Relaxed structures: BaFBr

In BaFBr, every Br atom was replaced by Cl or I. Each began in the structure of BaFBr, and the atoms and the lattice relaxed within its symmetry.

BaFBr (P4/nmm), relaxed in WC (GPAW):
{"group": "P4/nmm", "origin": 2, "cell": {"a": 4.471, "c": 7.406}, "sites": [["Ba", "2c", 0.25, 0.25, 0.8073], ["Br", "2c", 0.25, 0.25, 0.3521], ["F", "2a", 0.25, 0.75, 0]]}

BaFBr (P4/nmm), relaxed in PBEsol+D3 (SIESTA):
{"group": "P4/nmm", "origin": 2, "cell": {"a": 4.442, "c": 7.391}, "sites": [["Ba", "2c", 0.25, 0.25, 0.8068], ["Br", "2c", 0.25, 0.25, 0.3534], ["F", "2a", 0.25, 0.75, 0]]}

BaFCl (P4/nmm), relaxed in PBEsol+D3 (SIESTA):
{"group": "P4/nmm", "origin": 2, "cell": {"a": 4.337, "c": 7.169}, "sites": [["Ba", "2c", 0.25, 0.25, 0.794], ["Cl", "2c", 0.25, 0.25, 0.3535], ["F", "2a", 0.25, 0.75, 0]]}

BaFI (P4/nmm), relaxed in WC (GPAW):
{"group": "P4/nmm", "origin": 2, "cell": {"a": 4.613, "c": 7.891}, "sites": [["Ba", "2c", 0.25, 0.25, 0.8284], ["F", "2a", 0.25, 0.75, 0], ["I", "2c", 0.25, 0.25, 0.3515]]}

BaFI (P4/nmm), relaxed in PBEsol+D3 (SIESTA):
{"group": "P4/nmm", "origin": 2, "cell": {"a": 4.586, "c": 7.838}, "sites": [["Ba", "2c", 0.25, 0.25, 0.8272], ["F", "2a", 0.25, 0.75, 0], ["I", "2c", 0.25, 0.25, 0.3515]]}

BaFCl (P4/nmm), held on the lattice of BaFBr, relaxed in PBEsol (Quantum ESPRESSO):
{"group": "P4/nmm", "origin": 2, "cell": {"a": 4.471, "c": 7.406}, "sites": [["Ba", "2c", 0.25, 0.25, 0.7993], ["Cl", "2c", 0.25, 0.25, 0.3499], ["F", "2a", 0.25, 0.75, 0]]}

BaFCl (P4/nmm), held on the lattice of BaFBr, relaxed in PBEsol+D3 (SIESTA):
{"group": "P4/nmm", "origin": 2, "cell": {"a": 4.442, "c": 7.391}, "sites": [["Ba", "2c", 0.25, 0.25, 0.7987], ["Cl", "2c", 0.25, 0.25, 0.3522], ["F", "2a", 0.25, 0.75, 0]]}
